Relaxed structures: BaSrCl4

In BaSrCl4, one Cl atom in 16 (10-fold site) was replaced by O or I. All runs used one cell of 24 atoms, in which the atoms and the lattice relaxed.

BaSrCl4 (R-3m), relaxed in PBEsol (Quantum ESPRESSO):
{"group": "R-3m", "cell": {"a": 5.012, "c": 24.459}, "sites": [["Ba", "3a", 0, 0, 0], ["Cl", "6c", 0, 0, 0.1287], ["Cl", "6c", 0, 0, 0.3788], ["Sr", "3b", 0, 0, 0.5]]}

BaSrCl4 (R-3m), relaxed in PBEsol+D3(BJ) (GPAW):
{"group": "R-3m", "cell": {"a": 4.957, "c": 24.21}, "sites": [["Ba", "3a", 0, 0, 0], ["Cl", "6c", 0, 0, 0.1287], ["Cl", "6c", 0, 0, 0.3788], ["Sr", "3b", 0, 0, 0.5]]}

O substituting for Cl (10-fold site) in BaSrCl4 (R-3m), 1 in 16, spin-polarized, relaxed in r2SCAN (VASP):
24
Lattice="4.9893 -2.8485 8.0702 -5.3285 -3.0764 8.1985 -0.0277 -5.7451 -8.0702" pbc="T T T"
Cl -0.177 -5.734 -4.946
Cl 0.018 -2.854 -1.172
Cl -2.779 -7.372 -0.988
Cl 2.325 -7.251 -0.965
Ba -5.33 -8.807 0.095
Ba -0.193 -8.705 0.287
Cl -0.121 -5.699 1.103
O 0.292 -8.425 3.013
Cl 2.416 -4.432 3.124
Cl -2.807 -4.485 3.269
Sr 2.114 -10.004 4.05
Sr -0.165 -6.057 4.05
Sr 2.141 -1.629 4.154
Cl -2.637 -7.587 4.915
Cl -0.24 -3.003 5.033
Cl 2.403 -7.206 5.083
Cl -0.304 -5.866 7.082
Ba -2.822 -7.358 8.165
Ba 2.282 -7.276 8.155
Cl -0.274 -8.752 9.223
Cl 2.474 -4.4 9.173
Cl -2.717 -4.433 9.449
Sr -0.318 -8.777 12.171
Cl -0.419 -5.635 12.985

O substituting for Cl (10-fold site) in BaSrCl4 (R-3m), 1 in 16, spin-polarized, relaxed in PBEsol (Quantum ESPRESSO):
24
Lattice="4.9272 -2.8156 7.965 -5.2652 -3.0399 8.0938 -0.0252 -5.6748 -7.965" pbc="T T T"
Cl -0.167 -5.667 -4.881
Cl -0.006 -2.833 -1.153
Cl -2.739 -7.277 -0.976
Cl 2.3 -7.163 -0.957
Ba -0.183 -8.596 0.301
Cl -0.108 -5.629 1.093
O 0.29 -8.323 3.011
Cl 2.387 -4.372 3.084
Cl -2.771 -4.43 3.219
Sr 2.079 -9.888 4
Sr -0.171 -5.991 4
Sr 2.108 -1.613 4.1
Cl -2.622 -7.484 4.857
Cl 2.376 -7.118 4.985
Cl -0.241 -2.969 4.973
Cl -0.294 -5.794 6.989
Ba 2.257 -7.187 8.042
Ba -2.788 -7.266 8.058
Ba -5.236 -3.026 8.058
Cl -0.268 -8.645 9.102
Cl 2.449 -4.34 9.058
Cl -2.688 -4.382 9.321
Sr -0.313 -8.671 12.01
Cl -0.415 -5.59 12.822

I substituting for Cl (10-fold site) in BaSrCl4 (R-3m), 1 in 16, relaxed in r2SCAN (VASP) (doubtful):
{"group": "R3m", "cell": {"a": 10.306, "c": 24.837}, "sites": [["Ba", "3a", 0, 0, 0.4971], ["Ba", "9b", 0.167, 0.3341, 0.8325], ["Cl", "3a", 0, 0, 0.1249], ["Cl", "3a", 0, 0, 0.3723], ["Cl", "3a", 0, 0, 0.8795], ["Cl", "9b", 0.0007, 0.5003, 0.8766], ["Cl", "9b", 0.1667, 0.3335, 0.4536], ["Cl", "9b", 0.1701, 0.3402, 0.9613], ["Cl", "9b", 0.1743, 0.3486, 0.7059], ["I", "3a", 0, 0, 0.634], ["Sr", "3a", 0, 0, 0.0019], ["Sr", "9b", 0.0187, 0.5093, 0.0001]]}

I substituting for Cl (10-fold site) in BaSrCl4 (R-3m), 1 in 16, relaxed in PBEsol (Quantum ESPRESSO):
{"group": "R3m", "cell": {"a": 10.172, "c": 24.526}, "sites": [["Ba", "3a", 0, 0, 0.4971], ["Ba", "9b", 0.167, 0.334, 0.8325], ["Cl", "3a", 0, 0, 0.1244], ["Cl", "3a", 0, 0, 0.3721], ["Cl", "3a", 0, 0, 0.8795], ["Cl", "9b", 0, 0.5, 0.1203], ["Cl", "9b", 0.0007, 0.5004, 0.8769], ["Cl", "9b", 0.1698, 0.3396, 0.9615], ["Cl", "9b", 0.1736, 0.3472, 0.7056], ["I", "3a", 0, 0, 0.6338], ["Sr", "3a", 0, 0, 0.0019], ["Sr", "9b", 0.0186, 0.5093, 0.0002]]}

I substituting for Cl (10-fold site) in BaSrCl4 (R-3m), 1 in 16, relaxed in PBEsol+D3(BJ) (GPAW):
{"group": "R3m", "cell": {"a": 10.05, "c": 24.292}, "sites": [["Ba", "3a", 0, 0, 0.4968], ["Ba", "9b", 0.1669, 0.3338, 0.8327], ["Cl", "3a", 0, 0, 0.1238], ["Cl", "3a", 0, 0, 0.3717], ["Cl", "3a", 0, 0, 0.8793], ["Cl", "9b", 0.0013, 0.5006, 0.8771], ["Cl", "9b", 0.1667, 0.3334, 0.4539], ["Cl", "9b", 0.1686, 0.3372, 0.9617], ["Cl", "9b", 0.1724, 0.3448, 0.7055], ["I", "3a", 0, 0, 0.633], ["Sr", "3a", 0, 0, 0.0014], ["Sr", "9b", 0.0174, 0.5087, 0.0004]]}
